Relaxed structures from a DFT study of Ge on Cu's site in Cu2O (Pn-3m)

They can include metastable forms and reference structures, such as a clean host or a free molecule. Learned potentials proposed many of the starting structures, and made any amorphous part.

A periodic cell (35 Cu, 1 Ge and 18 O atoms, charge +1), relaxed in r2SCAN:
54
Lattice="0 -4.2466 -8.4931 -8.4931 0 4.2466 -4.2466 8.4931 0" pbc="T T T"
O -3.201 1.093 -7.425
Cu -6.402 0.043 -6.357
Cu -2.135 0.021 -6.369
Cu -4.271 2.136 -6.357
Cu -6.462 4.27 -6.362
Cu -4.348 -2.077 -6.322
O -1.039 -1.063 -5.357
O -5.358 -0.986 -5.258
O -9.565 3.193 -5.312
O -5.354 3.209 -5.338
Cu -2.082 -2.116 -4.263
Cu -6.377 2.128 -4.262
Cu -4.24 4.211 -4.279
Cu -8.482 4.264 -4.274
Cu -6.317 -2.108 -4.166
Cu -4.249 0.049 -4.226
Cu -8.508 0.05 -4.232
Cu -10.576 2.096 -4.24
Cu -2.124 2.108 -4.22
O -7.384 -3.251 -3.19
O -7.409 1.071 -3.174
O -7.382 5.292 -3.212
O -3.183 1.073 -3.131
Cu -4.206 -2.123 -2.17
Cu -2.146 -0.147 -2.216
Cu -4.207 6.286 -2.212
Cu -8.309 -2.071 -2.062
Cu -6.355 -0.017 -2.14
Cu -8.469 2.11 -2.099
Cu -4.268 2.123 -2.073
Cu -10.541 4.232 -2.111
Cu -6.346 4.237 -2.111
O -5.258 -1.061 -1.103
O -5.238 7.349 -1.14
O -9.531 3.148 -1.025
O -5.342 3.163 -1.006
Cu -6.355 6.301 -0.102
Cu -10.574 6.352 -0.081
Cu -8.521 0.008 -0.004
Cu -4.3 0.03 0.016
Cu -2.333 2.298 0.022
Cu -8.474 4.232 0.013
Cu -4.261 4.248 0.019
Ge -0.527 0.364 0.094
Cu -6.417 2.119 0.068
O -11.616 5.267 0.967
O -7.432 5.343 1.042
O -7.497 1.055 1.118
O -3.298 1.124 1.1
Cu -6.371 -0.004 2.106
Cu -10.589 4.252 2.093
Cu -8.505 6.39 2.109
Cu -8.537 2.11 2.203
O -9.592 3.224 3.234

A periodic cell (35 Cu, 1 Ge and 18 O atoms, charge -1), relaxed in r2SCAN:
54
Lattice="0 -4.2466 -8.4931 -8.4931 0 4.2466 -4.2466 8.4931 0" pbc="T T T"
O -3.196 1.04 -7.161
Cu -4.26 2.691 -6.872
Cu -4.087 -2.121 -6.421
Cu -6.375 0.002 -6.362
Cu -6.248 4.136 -6.321
Cu -2.113 -0.049 -6.192
O -5.237 -1.083 -5.431
O -9.779 3.17 -5.315
O -1.027 -1.121 -5.163
O -5.327 2.943 -5.21
Cu -8.584 -0.042 -4.353
Cu -4.291 4.127 -4.257
Cu -8.615 4.162 -4.286
Ge -8.493 -4.238 -4.24
Cu -2.173 -2.221 -4.218
Cu -6.195 -2.032 -4.198
Cu -4.254 -0.068 -4.245
Cu -6.454 1.955 -4.184
Cu -2.136 2.122 -4.222
Cu -10.77 2.138 -4.124
O -7.565 0.916 -3.15
O -3.271 1.096 -3.214
O -7.534 5.193 -3.207
O -7.195 -3.005 -3.022
Cu -4.4 6.28 -2.269
Cu -2.288 -0.097 -2.235
Cu -6.368 -0.015 -2.095
Cu -8.526 2.051 -2.073
Cu -4.247 2.198 -2.117
Cu -6.395 4.241 -2.108
Cu -8.495 6.365 -2.118
Cu -8.347 -2.048 -1.976
Cu -10.465 4.335 -1.99
O -5.537 7.246 -1.224
O -5.213 -0.97 -1.017
O -9.5 3.153 -0.981
O -5.202 3.328 -1.037
Cu -1.946 2.077 -0.084
Cu -8.477 0.082 0.037
Cu -6.314 2.275 -0.021
Cu -8.494 4.323 0.018
Cu -6.535 6.278 -0.043
Cu -10.572 6.432 -0.015
Cu -4.135 0.069 0.056
Cu -4.176 4.292 0.15
O -11.73 5.337 0.92
O -7.435 1.263 0.985
O -2.968 1.054 1.091
O -7.5 5.338 1.19
Cu -10.638 4.293 1.97
Cu -6.508 0.076 2.097
Cu -8.648 6.367 2.184
Cu -8.492 1.562 2.635
O -9.558 3.212 2.952

A periodic cell (35 Cu, 1 Ge and 18 O atoms, charge -1, atomic moments summing to 1.6 μB), relaxed in r2SCAN:
54
Lattice="0 -4.2466 -8.4931 -8.4931 0 4.2466 -4.2466 8.4931 0" pbc="T T T"
O -3.197 1.101 -7.336
Cu -5.819 4.312 -6.768
Cu -4.202 -2.093 -6.393
Cu -6.377 0.084 -6.379
Cu -2.145 0 -6.317
Cu -4.33 2.162 -6.305
O -5.266 -0.977 -5.396
O -1.091 -1.076 -5.263
O -9.658 3.267 -5.343
O -5.451 3.184 -5.233
Cu -8.599 -0.029 -4.334
Cu -4.312 4.225 -4.251
Cu -8.57 4.254 -4.253
Cu -2.162 -2.134 -4.211
Cu -6.233 -1.972 -4.204
Cu -4.249 0.035 -4.246
Cu -6.52 2.105 -4.242
Cu -2.196 2.115 -4.234
Cu -10.826 2.32 -4.22
Ge -12.644 4.178 -4.213
O -7.542 0.975 -3.217
O -7.478 5.269 -3.188
O -3.219 1.069 -3.131
O -7.168 -2.975 -3.011
Cu -4.333 6.217 -2.259
Cu -2.188 -0.113 -2.173
Cu -4.237 -2.1 -2.111
Cu -6.389 0.023 -2.142
Cu -8.529 2.056 -2.12
Cu -4.252 2.154 -2.076
Cu -6.386 4.246 -2.115
Cu -8.398 -2.056 -2.018
Cu -10.424 4.358 -2.022
O -5.452 7.186 -1.198
O -5.254 -0.954 -1.074
O -9.541 3.109 -1.013
O -5.271 3.259 -1.036
Cu -6.549 6.281 -0.066
Cu -10.573 6.438 -0.058
Cu -8.508 0.059 -0.035
Cu -2.068 2.099 0.006
Cu -6.374 2.209 -0.014
Cu -8.534 4.257 0.008
Cu -4.227 0.074 0.052
Cu -4.204 4.273 0.063
O -11.643 5.312 0.927
O -7.506 1.201 0.989
O -3.128 1.055 1.132
O -7.552 5.327 1.13
Cu -10.627 4.248 2.022
Cu -6.436 0.12 2.053
Cu -8.637 6.388 2.152
Cu -8.533 1.606 2.601
O -9.601 3.166 3.062

A periodic cell (35 Cu, 1 Ge and 18 O atoms, atomic moments summing to 0.9 μB), relaxed in r2SCAN:
54
Lattice="0 -4.2466 -8.4931 -8.4931 0 4.2466 -4.2466 8.4931 0" pbc="T T T"
O -3.222 1.042 -7.284
Cu -4.265 2.61 -6.811
Cu -4.145 -2.124 -6.419
Cu -6.381 0.005 -6.358
Cu -2.131 -0.018 -6.278
Cu -6.286 4.198 -6.333
O -5.257 -1.072 -5.404
O -9.706 3.194 -5.274
O -1.065 -1.092 -5.233
O -5.31 3.067 -5.244
Cu -8.543 -0.004 -4.296
Cu -4.25 -0.05 -4.256
Cu -2.16 -2.177 -4.225
Cu -6.226 -2.024 -4.179
Cu -6.425 2.036 -4.234
Cu -10.747 2.13 -4.176
Cu -2.132 2.118 -4.23
Cu -8.557 4.2 -4.244
Cu -4.254 4.17 -4.222
O -7.503 1 -3.164
O -3.244 1.081 -3.217
O -7.484 5.24 -3.183
O -7.242 -3.037 -3.046
Cu -2.256 -0.105 -2.229
Cu -4.367 6.272 -2.236
Cu -6.363 0.004 -2.117
Cu -8.505 2.077 -2.071
Cu -4.257 2.161 -2.135
Cu -6.386 4.231 -2.104
Cu -8.496 6.369 -2.115
Cu -8.372 -2.045 -2.006
Cu -10.496 4.332 -1.997
O -5.495 7.264 -1.193
O -5.256 -1 -1.04
O -9.514 3.157 -0.992
O -5.258 3.237 -1.044
Cu -4.185 0.036 0.027
Ge -0.005 -0.001 0.001
Cu -8.493 0.052 -0.004
Cu -2.014 2.091 -0.041
Cu -6.34 2.196 0.015
Cu -8.495 4.289 0.03
Cu -6.514 6.263 -0.047
Cu -10.576 6.409 -0.005
Cu -4.215 4.24 0.086
O -7.445 1.155 1.024
O -11.674 5.317 0.994
O -3.051 1.043 1.07
O -7.502 5.327 1.177
Cu -10.613 4.248 2.048
Cu -6.459 0.04 2.119
Cu -8.615 6.368 2.206
Cu -8.501 1.642 2.571
O -9.54 3.193 3.078

A periodic cell (35 Cu, 1 Ge and 18 O atoms, charge +1), relaxed in r2SCAN:
54
Lattice="0 -4.2466 -8.4931 -8.4931 0 4.2466 -4.2466 8.4931 0" pbc="T T T"
Ge -4.779 4.255 -8.017
O -3.222 1.095 -7.42
Cu -4.359 -2.044 -6.367
Cu -2.127 0.026 -6.388
Cu -4.274 2.183 -6.367
Cu -6.62 4.251 -6.132
O -1.008 -1.059 -5.396
O -5.367 -0.927 -5.32
O -9.565 3.171 -5.31
O -5.338 3.215 -5.253
Cu -6.357 -2.104 -4.31
Cu -2.04 -2.112 -4.29
Cu -8.535 -0.035 -4.277
Cu -4.246 0.06 -4.253
Cu -10.582 2.067 -4.251
Cu -6.381 2.094 -4.247
Cu -8.502 4.247 -4.246
Cu -4.199 4.222 -4.224
O -7.384 -3.245 -3.294
O -7.466 1.028 -3.225
O -3.136 1.04 -3.168
O -7.349 5.292 -3.247
Cu -8.289 -2.033 -2.159
Cu -2.032 -0.066 -2.197
Cu -6.37 -0.021 -2.193
Cu -10.524 4.271 -2.172
Cu -8.424 6.346 -2.196
Cu -4.109 6.338 -2.209
Cu -8.506 2.088 -2.149
Cu -4.217 2.103 -2.124
Cu -6.314 4.245 -2.141
O -5.25 -1.06 -1.171
O -9.538 3.166 -1.076
O -5.278 3.167 -1.073
O -5.144 7.411 -1.14
Cu -6.352 6.295 -0.235
Cu -10.537 6.349 -0.107
Cu -8.48 0.011 -0.047
Cu -4.312 0.011 -0.005
Cu -10.594 2.109 -0.003
Cu -6.359 2.124 -0.013
Cu -2.202 2.054 0.041
Cu -4.249 4.244 0.004
Cu -8.471 4.257 -0.046
O -7.421 1.057 1.045
O -11.534 5.268 0.994
O -7.431 5.395 0.96
O -3.321 1.059 1.144
Cu -6.332 -0.003 2.082
Cu -8.486 2.115 2.098
Cu -10.555 4.178 2.107
Cu -6.405 4.344 2.062
Cu -8.486 6.411 2.078
O -9.586 3.078 3.218

A periodic cell (35 Cu, 1 Ge and 18 O atoms, charge +1), relaxed in r2SCAN:
54
Lattice="0 -4.2466 -8.4931 -8.4931 0 4.2466 -4.2466 8.4931 0" pbc="T T T"
O -3.206 1.107 -7.515
Cu -4.212 -2.138 -6.412
Cu -2.184 0.048 -6.417
Cu -4.216 2.196 -6.441
Cu -6.298 4.263 -6.422
O -5.264 -1.059 -5.372
O -1.143 -1.019 -5.353
O -5.23 3.247 -5.331
O -9.501 3.262 -5.267
Cu -4.248 0.044 -4.317
Cu -10.63 2.219 -4.264
Cu -6.31 2.185 -4.286
Ge -12.669 4.247 -4.272
Cu -2.127 -2.084 -4.23
Cu -8.454 0.048 -4.242
Cu -2.124 2.12 -4.24
Cu -4.173 4.242 -4.203
Cu -8.418 4.294 -4.204
Cu -6.22 -2.023 -4.139
O -7.385 1.137 -3.23
O -3.238 1.1 -3.205
O -7.375 5.34 -3.123
O -7.273 -3.042 -3.038
Cu -2.25 -0.089 -2.213
Cu -4.333 6.259 -2.176
Cu -4.252 -2.103 -2.101
Cu -6.392 0.035 -2.144
Cu -8.443 2.135 -2.123
Cu -4.298 2.12 -2.111
Cu -6.338 4.246 -2.073
Cu -8.4 -1.994 -2.047
Cu -10.478 4.355 -2.004
O -5.435 7.331 -1.172
O -5.367 -1.053 -1.074
O -9.506 3.145 -1.025
O -5.344 3.129 -1.002
Cu -6.482 6.303 -0.075
Cu -8.559 0.007 -0.029
Cu -4.287 -0.015 -0.019
Cu -2.05 2.046 0.013
Cu -4.257 4.22 -0.013
Cu -10.612 6.346 0.009
Cu -6.416 2.077 0.054
Cu -8.488 4.207 0.074
O -3.18 1.014 1.027
O -7.481 0.99 1.087
O -11.601 5.276 1.125
O -7.462 5.311 1.119
Cu -6.363 4.247 2.119
Cu -6.403 -0.009 2.183
Cu -8.476 2.06 2.193
Cu -10.541 4.209 2.171
Cu -8.485 6.4 2.178
O -9.492 3.158 3.251

A periodic cell (35 Cu, 1 Ge and 18 O atoms, atomic moments summing to 0.8 μB), relaxed in r2SCAN:
54
Lattice="0 -4.2466 -8.4931 -8.4931 0 4.2466 -4.2466 8.4931 0" pbc="T T T"
O -3.035 1.039 -7.505
Cu -6.271 4.21 -6.452
Cu -4.215 -2.204 -6.356
Cu -6.294 -0.051 -6.357
Cu -2.023 0.028 -6.383
Cu -4.141 2.079 -6.432
O -5.214 3.158 -5.376
O -5.226 -1.104 -5.303
O -1.08 -0.999 -5.194
O -9.533 2.982 -5.184
Cu -4.221 0.051 -4.291
Cu -6.286 2.109 -4.303
Cu -11.252 2.697 -4.27
Cu -2.143 -2.132 -4.215
Cu -8.402 -0.015 -4.226
Cu -8.462 4.12 -4.24
Cu -4.208 4.208 -4.241
Cu -6.273 -2.041 -4.127
O -7.326 1.068 -3.193
O -3.224 1.177 -3.24
O -7.43 5.237 -3.204
O -7.339 -3.016 -3.011
Cu -2.311 -0.077 -2.272
Cu -4.344 6.251 -2.174
Cu -6.313 -0.017 -2.107
Cu -8.369 2.106 -2.104
Cu -4.268 2.172 -2.11
Cu -6.358 4.214 -2.103
Cu -10.507 4.335 -2.071
Cu -8.502 6.304 -2.139
Cu -8.395 -1.985 -1.945
O -5.538 7.305 -1.255
O -9.478 3.158 -1.101
O -5.303 -1.128 -1.046
O -5.308 3.184 -0.987
Cu -6.512 6.269 -0.108
Cu -4.274 -0.045 0.019
Ge -0.131 0.073 0
Cu -2.01 2.034 0.01
Cu -10.575 2.158 -0.032
Cu -8.446 4.181 0.022
Cu -4.168 4.221 0.026
Cu -10.604 6.316 0.036
Cu -8.434 0.022 0.072
Cu -6.3 2.08 0.103
O -3.176 1.009 1.044
O -11.645 5.24 1.107
O -7.405 5.233 1.112
O -7.323 0.986 1.178
Cu -10.542 4.17 2.104
Cu -6.273 -0.134 2.22
Cu -8.391 2.048 2.234
Cu -8.483 6.232 2.213
O -9.471 3.176 3.209

A periodic cell (35 Cu, 1 Ge and 18 O atoms, atomic moments summing to 0.8 μB), relaxed in r2SCAN:
54
Lattice="0 -4.2466 -8.4931 -8.4931 0 4.2466 -4.2466 8.4931 0" pbc="T T T"
Ge -4.435 4.2 -8.304
O -3.215 1.008 -7.428
Cu -4.247 2.254 -6.489
Cu -4.248 -2.096 -6.405
Cu -2.133 -0.049 -6.402
Cu -6.375 4.243 -6.313
O -1.014 -1.087 -5.386
O -5.271 -0.966 -5.393
O -5.271 3.22 -5.262
O -9.594 3.226 -5.223
Cu -2.054 -2.131 -4.286
Cu -8.525 0 -4.283
Cu -4.231 0.082 -4.31
Cu -6.213 -2.023 -4.231
Cu -10.692 2.137 -4.23
Cu -6.37 2.17 -4.244
Cu -4.165 4.24 -4.219
Cu -8.452 4.252 -4.207
O -7.452 1.072 -3.25
O -3.209 1.126 -3.21
O -7.35 5.318 -3.197
O -7.191 -3.113 -3.148
Cu -2.211 -0.086 -2.265
Cu -4.266 6.265 -2.253
Cu -4.21 -2.109 -2.173
Cu -6.382 0.008 -2.203
Cu -8.299 -2.066 -2.119
Cu -8.446 2.103 -2.113
Cu -4.289 2.127 -2.123
Cu -6.329 4.234 -2.117
Cu -10.417 4.319 -2.06
O -5.406 7.289 -1.272
O -5.302 -1.036 -1.151
O -5.346 3.132 -1.022
O -9.456 3.159 -1.01
Cu -6.47 6.3 -0.151
Cu -10.548 6.364 -0.065
Cu -8.492 -0.017 -0.042
Cu -4.3 -0.018 -0.01
Cu -10.589 2.147 0.008
Cu -6.406 2.077 0.041
Cu -4.259 4.186 0.008
Cu -2.035 1.918 0.052
Cu -8.464 4.264 0.07
O -11.538 5.287 1.039
O -7.47 1.01 1.088
O -3.251 0.978 1.107
O -7.469 5.408 1.103
Cu -10.545 4.22 2.145
Cu -6.381 4.333 2.103
Cu -6.411 -0.01 2.178
Cu -8.522 2.044 2.178
Cu -8.557 6.422 2.18
O -9.578 3.117 3.231

A periodic cell (35 Cu, 1 Ge and 18 O atoms, charge -1), relaxed in r2SCAN:
54
Lattice="0 -4.2466 -8.4931 -8.4931 0 4.2466 -4.2466 8.4931 0" pbc="T T T"
O -3.127 1.075 -7.464
O -2.889 -3.105 -7.324
O -4.073 3.975 -7.103
Cu -2.077 -0.072 -6.456
Cu -4.134 -2.121 -6.358
Cu -4.296 2 -6.303
Cu -6.268 4.15 -6.218
O -0.973 -1.199 -5.486
O -5.364 -1.152 -5.376
O -9.5 3.194 -5.38
O -5.412 2.933 -5.081
Ge -8.107 -3.819 -4.46
Cu -4.296 -0.017 -4.351
Cu -2.039 -2.187 -4.341
Cu -8.534 -0.066 -4.273
Cu -10.534 2.063 -4.343
Cu -2.232 2.195 -4.33
Cu -4.348 4.151 -4.169
Cu -8.569 4.347 -4.246
Cu -6.564 1.986 -4.059
Cu -6.253 -1.997 -3.887
O -3.205 1.026 -3.257
O -7.425 5.386 -3.204
O -7.668 0.989 -3.006
Cu -8.026 -1.951 -2.301
Cu -2.123 -0.004 -2.174
Cu -4.236 2.112 -2.159
Cu -10.618 4.803 -2.218
Cu -4.305 6.471 -2.23
Cu -4.251 -2.049 -2.094
Cu -6.345 0.055 -2.052
Cu -8.723 2.21 -2.107
Cu -6.366 4.314 -2.141
O -9.797 3.373 -1.172
O -5.279 3.228 -1.106
O -5.24 7.555 -1.047
O -5.14 -0.861 -0.935
Cu -8.49 -0.076 -0.134
Cu -6.358 2.138 -0.083
Cu -1.997 2.2 -0.06
Cu -8.602 4.307 -0.105
Cu -6.322 6.41 -0.065
Cu -10.599 6.465 -0.097
Cu -4.223 4.286 -0.026
Cu -4.03 0.135 0.127
O -7.444 1.041 0.913
O -7.41 5.287 0.941
O -11.757 5.405 0.916
Cu -8.556 2.236 1.812
Cu -6.343 -0.017 2.007
Cu -6.357 4.202 2.019
Cu -10.69 4.364 2.005
Cu -8.408 6.399 2.039
O -9.573 3.263 2.975

A periodic cell (35 Cu, 1 Ge and 18 O atoms, charge +1), relaxed in r2SCAN:
54
Lattice="0 -4.2466 -8.4931 -8.4931 0 4.2466 -4.2466 8.4931 0" pbc="T T T"
O -3.203 1.079 -7.512
Cu -4.183 -2.181 -6.416
Cu -6.334 -0.071 -6.351
Cu -2.185 0.041 -6.394
Cu -4.218 2.165 -6.442
Cu -6.282 4.235 -6.424
O -5.232 -1.125 -5.341
O -1.16 -1.01 -5.301
O -9.486 3.218 -5.274
O -5.215 3.228 -5.328
Cu -4.224 0.003 -4.3
Cu -10.629 2.191 -4.263
Cu -6.295 2.168 -4.279
Cu -2.141 -2.103 -4.203
Cu -8.437 0.029 -4.234
Cu -4.167 4.228 -4.19
Cu -8.417 4.255 -4.204
Cu -6.243 -2.05 -4.116
O -7.362 1.114 -3.219
O -3.191 1.069 -3.222
O -7.389 5.306 -3.11
O -7.33 -3.043 -3.015
Cu -2.237 -0.114 -2.193
Cu -6.374 0.007 -2.134
Cu -8.427 2.128 -2.13
Cu -4.242 2.094 -2.135
Cu -6.327 4.211 -2.084
Cu -4.354 6.232 -2.145
Cu -8.502 6.358 -2.078
Cu -8.441 -1.991 -2.01
Cu -10.513 4.352 -1.999
O -5.368 -1.086 -1.051
O -9.504 3.146 -1.05
O -5.449 7.307 -1.128
O -5.305 3.098 -1.033
Cu -4.269 -0.055 -0.009
Cu -8.538 0.008 -0.01
Cu -6.371 2.047 0.029
Cu -2.032 2.029 0.003
Cu -10.596 2.111 -0.01
Cu -4.246 4.192 -0.017
Cu -10.615 6.331 0.046
Cu -6.488 6.256 -0.042
Cu -8.473 4.168 0.073
O -3.15 0.985 1.012
O -7.439 0.987 1.084
O -7.442 5.237 1.147
O -11.61 5.26 1.157
Cu -6.35 -0.026 2.155
Cu -8.45 2.041 2.194
Cu -10.537 4.19 2.187
Cu -8.468 6.343 2.187
O -9.468 3.139 3.249
Ge -12.588 8.457 4.176

A periodic cell (79 Cu, 1 Ge and 40 O atoms, charge +1), relaxed in r2SCAN:
120
Lattice="4.2466 8.4931 8.4931 8.4931 -4.2466 8.4931 4.2466 8.4931 -8.4931" pbc="T T T"
Cu 6.364 10.555 -4.322
Cu 6.35 6.33 -4.244
O 5.282 5.283 -3.175
O 5.302 9.537 -3.223
Cu 8.498 10.615 -2.164
Cu 6.369 4.219 -2.14
Cu 4.221 6.359 -2.127
Cu 8.51 6.351 -2.086
Cu 6.373 8.497 -2.15
Cu 6.407 12.716 -2.114
O 7.425 7.449 -1.068
O 7.472 11.659 -1.054
O 3.134 3.149 -1.043
Cu 2.132 1.995 -0.014
Cu 4.202 4.229 -0.004
Cu 8.382 4.31 0.015
Cu 6.338 6.387 -0.023
Cu 10.276 6.687 0.031
Cu 8.431 8.55 0.023
Cu 6.375 10.618 -0.006
Cu 8.514 12.741 0.01
Ge 12.055 4.749 0.084
Cu 10.588 10.635 0.052
O 1.011 0.856 0.941
O 5.353 1.015 1.011
O 5.272 5.312 1.029
O 5.262 9.592 1.04
O 9.383 5.411 1.096
O 9.504 9.587 1.112
O 9.543 13.821 1.09
Cu 2.118 -0.137 2.042
Cu 4.27 2.068 2.054
Cu 8.539 2.151 2.062
Cu 2.123 4.185 2.095
Cu 6.36 4.255 2.076
Cu 10.476 4.281 2.109
Cu 4.239 6.364 2.126
Cu 10.615 8.5 2.115
Cu 6.297 8.556 2.147
Cu 10.612 12.748 2.135
Cu 8.351 6.449 2.19
Cu 12.964 6.358 2.16
Cu 8.427 10.631 2.18
Cu 8.463 14.834 2.183
O 3.202 3.112 3.124
O 7.464 3.206 3.12
O 11.615 3.231 3.134
O 11.754 7.422 3.097
O 3.177 -1.116 3.185
O 7.335 11.661 3.246
O 11.692 11.701 3.191
O 7.351 7.548 3.26
Cu 4.231 -0.011 4.203
Cu 6.391 2.146 4.17
Cu 10.598 2.144 4.228
Cu 4.269 4.171 4.185
Cu 12.715 4.242 4.214
Cu 8.525 4.273 4.181
Cu 10.669 6.404 4.188
Cu 12.775 8.477 4.212
Cu 8.472 0.009 4.272
Cu 6.35 6.381 4.262
Cu 8.486 8.554 4.295
Cu 6.272 10.625 4.344
Cu 10.63 10.644 4.255
Cu 8.438 12.725 4.27
Cu 12.756 12.736 4.28
O 5.291 1.1 5.21
O 9.6 5.332 5.236
O 9.556 1.075 5.309
O 5.346 5.208 5.254
O 13.84 9.514 5.302
O 9.592 9.584 5.336
O 13.833 13.736 5.392
O 5.23 9.569 5.451
Cu 6.337 0.08 6.318
Cu 10.625 4.256 6.324
Cu 8.533 6.352 6.332
Cu 12.76 6.368 6.347
Cu 6.42 8.472 6.344
Cu 14.937 12.525 6.269
Cu 10.591 -0.005 6.386
Cu 8.499 2.129 6.386
Cu 6.404 4.194 6.363
Cu 4.421 6.318 6.385
Cu 10.662 8.499 6.363
Cu 8.482 10.611 6.391
Cu 12.798 10.601 6.361
Cu 8.406 -2.081 6.492
O 11.654 3.189 7.414
O 7.451 7.375 7.409
O 11.715 7.429 7.424
O 11.713 11.665 7.397
O 7.327 -0.939 7.474
O 7.44 3.165 7.476
O 16.154 11.669 7.465
Cu 15.005 10.552 8.424
Cu 8.45 0.083 8.508
Cu 10.611 2.129 8.5
Cu 8.513 4.243 8.514
Cu 12.715 4.26 8.471
Cu 6.434 6.288 8.496
Cu 10.653 6.366 8.487
Cu 8.511 8.447 8.466
Cu 12.784 8.499 8.474
Cu 10.654 10.591 8.454
O 13.862 9.584 9.5
O 9.57 1.064 9.582
O 9.598 5.301 9.556
Cu 8.502 2.135 10.632
Cu 10.634 4.234 10.638
Cu 8.522 6.342 10.625
Cu 12.716 6.393 10.634
Cu 10.624 8.458 10.617
Cu 14.841 8.504 10.63
O 11.706 3.187 11.709
O 11.65 7.415 11.735
Cu 10.653 2.118 12.769
Cu 12.733 4.251 12.81
Cu 10.602 6.328 12.792

A periodic cell (80 Cu and 40 O atoms), relaxed in r2SCAN:
120
Lattice="4.2466 8.4931 8.4931 8.4931 -4.2466 8.4931 4.2466 8.4931 -8.4931" pbc="T T T"
Cu 6.386 10.611 -4.258
Cu 6.357 6.369 -4.247
O 5.304 5.303 -3.18
O 5.31 9.551 -3.209
Cu 6.381 4.25 -2.124
Cu 4.235 6.358 -2.119
Cu 8.498 6.362 -2.11
Cu 6.375 8.501 -2.139
Cu 8.506 10.6 -2.145
Cu 6.397 12.724 -2.127
O 3.178 3.18 -1.075
O 7.428 7.439 -1.07
O 7.463 11.664 -1.069
Cu 2.124 2.113 -0.011
Cu 4.239 4.241 -0.015
Cu 8.491 4.248 0.003
Cu 6.356 6.381 -0.014
Cu 10.585 6.387 0.01
Cu 8.492 8.499 -0.008
Cu 6.382 10.611 -0.017
Cu 10.611 10.627 0.014
Cu 8.517 12.727 -0.001
O 5.312 1.052 1.033
O 5.3 5.31 1.043
O 5.303 9.569 1.048
O 1.057 1.06 1.054
O 9.532 5.32 1.074
O 9.533 9.572 1.068
O 9.553 13.808 1.068
Cu 2.117 -0.004 2.112
Cu 4.253 2.116 2.094
Cu 8.477 2.123 2.123
Cu 2.132 4.254 2.115
Cu 6.364 4.26 2.114
Cu 10.592 4.253 2.133
Cu 4.241 6.364 2.117
Cu 8.482 6.391 2.13
Cu 12.746 6.385 2.107
Cu 6.353 8.51 2.122
Cu 10.604 8.516 2.127
Cu 8.464 10.633 2.123
Cu 10.624 12.758 2.133
Cu 8.475 14.862 2.124
O 3.173 -1.072 3.173
O 3.193 3.175 3.16
O 7.422 3.199 3.18
O 11.656 3.183 3.183
O 11.68 7.445 3.166
O 7.416 7.451 3.184
O 7.404 11.683 3.199
O 11.681 11.697 3.199
Cu 4.234 -0.003 4.226
Cu 8.476 0.005 4.249
Cu 6.365 2.12 4.229
Cu 4.253 4.233 4.226
Cu 8.499 4.248 4.24
Cu 12.73 4.242 4.237
Cu 6.359 6.379 4.238
Cu 10.633 6.376 4.231
Cu 8.491 8.504 4.239
Cu 12.749 8.485 4.239
Cu 10.601 2.124 4.255
Cu 6.339 10.616 4.256
Cu 10.622 10.631 4.258
Cu 8.47 12.743 4.26
Cu 12.756 12.74 4.266
O 5.314 1.042 5.283
O 9.534 1.067 5.318
O 5.318 5.288 5.29
O 9.572 5.309 5.294
O 13.813 9.531 5.312
O 5.287 9.561 5.325
O 9.561 9.554 5.305
O 13.818 13.795 5.331
Cu 8.475 -2.114 6.386
Cu 6.357 -0.013 6.366
Cu 10.598 0.001 6.373
Cu 8.493 2.137 6.39
Cu 6.371 4.241 6.373
Cu 10.611 4.236 6.367
Cu 4.254 6.341 6.357
Cu 8.506 6.365 6.356
Cu 12.755 6.369 6.357
Cu 6.363 8.492 6.367
Cu 10.627 8.491 6.364
Cu 8.486 10.611 6.358
Cu 12.756 10.607 6.364
Cu 14.875 12.721 6.384
O 11.672 3.18 7.435
O 7.432 7.419 7.413
O 11.691 7.425 7.422
O 15.945 11.65 7.429
O 11.696 11.675 7.42
O 7.416 -1.052 7.451
O 7.431 3.196 7.452
Cu 8.473 0.017 8.509
Cu 10.604 2.13 8.5
Cu 8.505 4.246 8.51
Cu 12.733 4.253 8.487
Cu 6.373 6.364 8.488
Cu 10.636 6.363 8.492
Cu 4.26 8.468 8.493
Cu 8.491 8.489 8.468
Cu 12.747 8.491 8.488
Cu 10.632 10.605 8.472
Cu 14.876 10.599 8.493
O 9.546 1.071 9.567
O 9.573 5.31 9.562
O 13.791 9.562 9.556
Cu 8.493 2.14 10.63
Cu 10.619 4.237 10.628
Cu 8.503 6.364 10.622
Cu 12.735 6.376 10.612
Cu 10.609 8.485 10.602
Cu 14.838 8.503 10.632
O 11.682 3.175 11.687
O 11.667 7.429 11.677
Cu 10.618 2.1 12.733
Cu 10.623 6.357 12.749
Cu 12.729 4.233 12.765
